Relaxed structures: BiTiO3

In BiTiO3 at 4 GPa, every Bi atom was replaced by Sc or V. Each began in the structure of BiTiO3, and the atoms and the lattice relaxed at 4 GPa within its symmetry.

ScTiO3 (Pm-3m), at 4 GPa, relaxed in PBEsol (VASP):
{"group": "Pm-3m", "cell": {"a": 3.776}, "sites": [["O", "3c", 0, 0.5, 0.5], ["Sc", "1a", 0, 0, 0], ["Ti", "1b", 0.5, 0.5, 0.5]]}

VTiO3 (Pm-3m), at 4 GPa, spin-polarized, relaxed in PBEsol (VASP):
{"group": "Pm-3m", "cell": {"a": 3.769}, "sites": [["O", "3c", 0, 0.5, 0.5], ["Ti", "1b", 0.5, 0.5, 0.5], ["V", "1a", 0, 0, 0]]}
